Relaxed structures: InGa2P3

The amount of Mg in strained InGa2P3 was varied, by putting it in place of one In atom in cells of 54 and 24 atoms. In each cell the atoms and the lattice normal to the strained plane relaxed.

Mg substituting for In in InGa2P3 (Cm), under -3.6% of biaxial strain in the (11-20) plane ({110} on the underlying cubic axes), 11.1% Mg, relaxed in PBE:
54
Lattice="-9.4787 6.6767 0 0 10.015 -6.134 0 -10.015 -6.134" pbc="T T T"
In -0.009 -3.335 -10.218
Ga -3.242 1.134 -10.22
P -0.916 1.094 -10.223
P -6.972 3.293 -10.229
Ga -6.282 5.558 -10.22
P -3.945 5.551 -10.225
In -0.009 -6.61 -8.2
Ga -3.24 -2.203 -8.173
P -0.913 -2.228 -8.18
P -6.973 -0.045 -8.186
Ga -6.275 2.217 -8.184
P -3.941 2.212 -8.18
Ga -3.228 4.475 -8.187
P -6.97 6.641 -8.177
Ga -6.263 8.907 -8.158
P -3.926 8.882 -8.185
In -0.004 0.085 -8.142
P -0.922 4.385 -8.134
P -0.92 -5.577 -6.134
Ga -3.245 -5.535 -6.134
P -6.967 -3.377 -6.134
In -9.473 -3.3 -6.134
Ga -6.278 -1.108 -6.134
P -3.939 -1.123 -6.134
Ga -3.226 1.138 -6.134
P -0.916 1.202 -6.134
P -6.961 3.296 -6.134
In -9.468 3.392 -6.134
P -3.936 5.543 -6.134
Ga -6.271 5.562 -6.134
Ga -3.243 7.804 -6.134
P -0.917 7.757 -6.134
P -6.964 9.964 -6.134
Mg -9.405 10.107 -6.134
Ga -6.264 12.206 -6.134
P -3.927 12.231 -6.134
In -0.009 -6.61 -4.068
Ga -3.24 -2.203 -4.095
P -0.913 -2.228 -4.088
P -6.973 -0.045 -4.082
In -0.004 0.085 -4.126
Ga -6.275 2.217 -4.084
P -3.941 2.212 -4.088
P -0.922 4.385 -4.134
Ga -3.228 4.475 -4.081
P -6.97 6.641 -4.091
Ga -6.263 8.907 -4.11
P -3.926 8.882 -4.084
In -0.009 -3.335 -2.05
Ga -3.242 1.134 -2.048
P -0.916 1.094 -2.045
P -6.972 3.293 -2.039
Ga -6.282 5.558 -2.048
P -3.945 5.551 -2.043

Mg substituting for In in InGa2P3 (Cm), under -3.6% of biaxial strain in the (11-20) plane ({110} on the underlying cubic axes), 25% Mg, relaxed in PBE:
24
Lattice="0 6.6767 -4.0786 0 -6.6767 -4.0786 -9.4787 0 4.0786" pbc="T T T"
In -0.013 -3.312 -6.08
P -0.929 1.051 -6.075
In -0.018 -6.603 -4.079
Ga -3.211 -2.195 -4.079
P -0.903 -2.146 -4.079
P -6.98 -0.049 -4.079
Ga -6.28 2.219 -4.079
P -3.944 2.206 -4.079
P -0.917 4.417 -4.079
Ga -3.235 -5.534 -2.052
In -0.013 -3.312 -2.077
P -0.929 1.051 -2.082
Ga -6.272 5.566 -2.055
P -6.978 -3.381 -2.042
Ga -6.272 -1.111 -2.023
P -3.936 -1.13 -2.045
Ga -3.235 1.142 -2.027
P -6.978 3.296 -2.037
P -3.936 5.547 -2.034
Ga -3.243 -2.202 0
P -6.958 -0.049 0
Mg -9.388 0.097 0
Ga -6.275 2.203 0
P -3.943 2.228 0
